Relaxed structures: Cs3Au2I

In Cs3Au2I, every Cs atom was replaced by Na or K. Each began in the structure of Cs3Au2I, and the atoms and the lattice relaxed within its symmetry.

Cs3Au2I (P4/mmm), relaxed in WC (ABINIT):
{"group": "P4/mmm", "cell": {"a": 4.317, "c": 12.789}, "sites": [["Au", "2h", 0.5, 0.5, 0.1537], ["Cs", "1a", 0, 0, 0], ["Cs", "2g", 0, 0, 0.3193], ["I", "1d", 0.5, 0.5, 0.5]]}

Cs3Au2I (P4/mmm), relaxed in vdW-DF3-opt1 (Quantum ESPRESSO):
{"group": "P4/mmm", "cell": {"a": 4.296, "c": 12.751}, "sites": [["Au", "2h", 0.5, 0.5, 0.1556], ["Cs", "1a", 0, 0, 0], ["Cs", "2g", 0, 0, 0.3194], ["I", "1d", 0.5, 0.5, 0.5]]}

Na3Au2I (P4/mmm), unstable to distortion according to a learned potential, relaxed in PBEsol (VASP):
{"group": "P4/mmm", "cell": {"a": 3.724, "c": 10.525}, "sites": [["Au", "2h", 0.5, 0.5, 0.1396], ["I", "1d", 0.5, 0.5, 0.5], ["Na", "1a", 0, 0, 0], ["Na", "2g", 0, 0, 0.3163]]}

Na3Au2I (P4/mmm), unstable to distortion according to a learned potential, relaxed in vdW-DF3-opt1 (Quantum ESPRESSO):
{"group": "P4/mmm", "cell": {"a": 3.717, "c": 10.585}, "sites": [["Au", "2h", 0.5, 0.5, 0.1423], ["I", "1d", 0.5, 0.5, 0.5], ["Na", "1a", 0, 0, 0], ["Na", "2g", 0, 0, 0.3167]]}

K3Au2I (P4/mmm), relaxed in PBEsol (VASP):
{"group": "P4/mmm", "cell": {"a": 4.067, "c": 11.683}, "sites": [["Au", "2h", 0.5, 0.5, 0.1414], ["I", "1d", 0.5, 0.5, 0.5], ["K", "1a", 0, 0, 0], ["K", "2g", 0, 0, 0.3195]]}

K3Au2I (P4/mmm), relaxed in WC (ABINIT):
{"group": "P4/mmm", "cell": {"a": 4.071, "c": 11.71}, "sites": [["Au", "2h", 0.5, 0.5, 0.1413], ["I", "1d", 0.5, 0.5, 0.5], ["K", "1a", 0, 0, 0], ["K", "2g", 0, 0, 0.3197]]}

K3Au2I (P4/mmm), relaxed in vdW-DF3-opt1 (Quantum ESPRESSO):
{"group": "P4/mmm", "cell": {"a": 4.006, "c": 11.727}, "sites": [["Au", "2h", 0.5, 0.5, 0.1516], ["I", "1d", 0.5, 0.5, 0.5], ["K", "1a", 0, 0, 0], ["K", "2g", 0, 0, 0.3212]]}
